Relaxed structures: CdZnS2

Films of CdZnS2 with (100) faces were cut to different thicknesses. Each has the bulk's composition, and bare surfaces. Indices refer to the conventional cell of the ordered crystal (Pmn21). The in-plane lattice was held at the bulk's, and all atoms relaxed.

CdZnS2 (Pmn21), relaxed in HSE06:
{"group": "Pmn2_1", "cell": {"a": 3.98, "b": 6.992, "c": 6.489}, "sites": [["Cd", "2a", 0, 0.093, 0.9999], ["S", "2a", 0, 0.1033, 0.3899], ["S", "2a", 0, 0.4352, 0.8679], ["Zn", "2a", 0, 0.4218, 0.5018]]}

The (100) surface of CdZnS2 (Pmn21), 3.9 Å film, relaxed in HSE06:
8
Lattice="6.9921 0 0 0 6.4888 0 0 0 14.963" pbc="T T F"
S 6.304 5.694 6.271
S 3.976 2.231 6.454
Zn 4.396 0.095 7.103
Cd 6.043 3.398 7.121
Cd 0.95 0.153 7.842
Zn 2.596 3.339 7.86
S 3.016 5.475 8.509
S 0.688 2.449 8.692

The (100) surface of CdZnS2 (Pmn21), 3.9 Å film, relaxed in PBEsol:
8
Lattice="6.9162 0 0 0 6.417 0 0 0 14.963" pbc="T T F"
S 6.218 5.629 6.254
S 3.941 2.206 6.448
Zn 4.341 0.093 7.119
Cd 5.987 3.363 7.153
Cd 0.929 0.154 7.81
Zn 2.576 3.301 7.844
S 2.975 5.414 8.515
S 0.698 2.421 8.709

The (100) surface of CdZnS2 (Pmn21), 3.9 Å film, relaxed in r2SCAN:
8
Lattice="6.9832 0 0 0 6.4581 0 0 0 14.963" pbc="T T F"
S 6.288 5.675 6.259
S 3.961 2.213 6.461
Zn 4.394 0.091 7.107
Cd 6.028 3.384 7.136
Cd 0.955 0.155 7.827
Zn 2.589 3.32 7.856
S 3.022 5.442 8.502
S 0.695 2.446 8.704

The (100) surface of CdZnS2 (Pmn21), 5.9 Å film, relaxed in HSE06:
12
Lattice="6.9921 0 0 0 6.4888 0 0 0 16.926" pbc="T T F"
S 6.398 5.786 6.29
S 3.846 2.291 6.452
Cd 6.015 3.407 6.729
Zn 4.398 0.148 6.898
S 0.63 2.482 8.463
Zn 2.929 3.081 8.463
S 3.055 5.524 8.463
Cd 0.614 6.392 8.463
Zn 4.398 0.148 10.028
Cd 6.015 3.407 10.197
S 3.846 2.291 10.474
S 6.398 5.786 10.636

The (100) surface of CdZnS2 (Pmn21), 5.9 Å film, relaxed in PBEsol:
12
Lattice="6.9162 0 0 0 6.417 0 0 0 16.926" pbc="T T F"
S 6.337 5.729 6.294
S 3.788 2.258 6.463
Cd 5.931 3.377 6.781
Zn 4.367 0.15 6.948
S 0.643 2.451 8.463
Zn 2.915 3.046 8.463
S 3.015 5.449 8.463
Cd 0.597 6.314 8.463
Zn 4.367 0.15 9.978
Cd 5.931 3.377 10.145
S 3.788 2.258 10.463
S 6.337 5.729 10.632

The (100) surface of CdZnS2 (Pmn21), 5.9 Å film, relaxed in r2SCAN:
12
Lattice="6.9832 0 0 0 6.4581 0 0 0 16.926" pbc="T T F"
S 6.386 5.771 6.288
S 3.828 2.269 6.462
Cd 5.994 3.393 6.748
Zn 4.404 0.149 6.926
S 0.644 2.478 8.463
Zn 2.932 3.062 8.463
S 3.06 5.485 8.463
Cd 0.618 6.357 8.463
Zn 4.404 0.149 10
Cd 5.994 3.393 10.178
S 3.828 2.269 10.464
S 6.386 5.771 10.638

The (100) surface of CdZnS2 (Pmn21), 7.9 Å film, relaxed in HSE06:
16
Lattice="6.9921 0 0 0 6.4888 0 0 0 18.889" pbc="T T F"
S 6.359 5.79 6.2
S 3.894 2.301 6.469
Cd 6.036 3.444 6.83
Zn 4.422 0.166 6.98
Cd 0.654 6.436 8.255
Zn 2.93 3.144 8.391
S 0.663 2.495 8.497
S 3.049 5.547 8.48
S 3.943 2.302 10.409
S 6.329 5.74 10.392
Zn 4.062 6.389 10.498
Cd 6.338 3.192 10.634
Zn 2.57 3.41 11.909
Cd 0.956 0.2 12.059
S 3.098 5.546 12.42
S 0.633 2.545 12.689

The (100) surface of CdZnS2 (Pmn21), 7.9 Å film, relaxed in PBEsol:
16
Lattice="6.9162 0 0 0 6.417 0 0 0 18.889" pbc="T T F"
S 6.295 5.731 6.211
S 3.843 2.273 6.5
Cd 5.957 3.42 6.905
Zn 4.393 0.168 7.033
Cd 0.641 6.358 8.265
Zn 2.915 3.109 8.417
S 0.673 2.464 8.52
S 3.014 5.477 8.489
S 3.902 2.268 10.401
S 6.243 5.672 10.369
Zn 4.002 6.317 10.472
Cd 6.275 3.15 10.624
Zn 2.523 3.377 11.856
Cd 0.959 0.211 11.984
S 3.073 5.482 12.389
S 0.621 2.522 12.678

The (100) surface of CdZnS2 (Pmn21), 7.9 Å film, relaxed in r2SCAN:
16
Lattice="6.9832 0 0 0 6.4581 0 0 0 18.889" pbc="T T F"
S 6.343 5.773 6.195
S 3.878 2.282 6.493
Cd 6.016 3.435 6.866
Zn 4.429 0.166 7.008
Cd 0.658 6.402 8.25
Zn 2.932 3.127 8.407
S 0.675 2.489 8.512
S 3.053 5.511 8.48
S 3.93 2.282 10.409
S 6.308 5.718 10.377
Zn 4.052 6.356 10.482
Cd 6.325 3.173 10.639
Zn 2.555 3.395 11.881
Cd 0.967 0.206 12.023
S 3.105 5.511 12.396
S 0.64 2.543 12.694
